Computed properties of PdPtNi2 (P4mm)

PdPtNi2 was modelled from CoPtNi2 (P4mm; itself made from Ni by substitution) by replacing Co by Pd.

Structure relaxed by PBE in the program VASP. Also run on that structure: rSCAN (VASP). Relaxed separately: the machine-learned potential MACE-MPA-0.

Computing times, on virtual CPUs of a shared server
Method | k-points | One run
PBE (VASP) | 15×15×6 | 2.8 min on 1 CPU
rSCAN (VASP) | 15×15×6 | 6.9 min on 2 CPUs
MACE-MPA-0 | n/a | under 1 s on 1 CPU
One run is the wall time to compute the 4-atom cell from scratch, at fixed geometry with those k-points, plus any analysis of its bands, orbitals and charges, which differs between methods.

The plasma energy is the unscreened one, from the bands' slopes on the Fermi surface, which was sampled on a fine grid of its own, and not on the k-mesh. It is not the plasmon's energy, which is shifted by transitions between bands. Among metals that have been measured, Drude fits to optical data mostly come within 10% of such values for simple and noble metals. They are up to about 40% lower for transition metals and their compounds, and lower still for strongly correlated ones. The mean over directions is a root mean square. Spin-orbit coupling can matter with Pt: in tests on metals with 5d elements, it lowered the plasma energy by 5% typically and 17% at most. Bulk PdPtNi2 was computed with parallel spins. At its relaxed geometry under PBE, the lower of two antiparallel starts ends within 15 meV per magnetic atom, so the true order is left open.

The crystal is tetragonal (P4mm). Its primitive cell in fractional coordinates:
a, b, c = 2.714, 2.714, 7.217 Å; α, β, γ = 90°, 90°, 90°
Pd 0 0 0.4805
Ni 0 0 0.0189
Ni 0.5 0.5 0.2302
Pt 0.5 0.5 0.7705

At 0 K, MACE-MPA-0 finds no imaginary vibration in a supercell of 64 atoms.

Property | PBE | MACE-MPA-0 | rSCAN
Formation energy (eV/atom) | −0.018 | −0.022 | n/a
Spin moment per atom (μB) | 0.47 | n/a | 0.53
Volume per atom (Å³) | 13.29 | 13.37 | n/a
Drude plasma energy (mean over directions), in eV | 5.88 | n/a | n/a

It has no band gap in PBE, and the states at the Fermi level are mainly Ni d.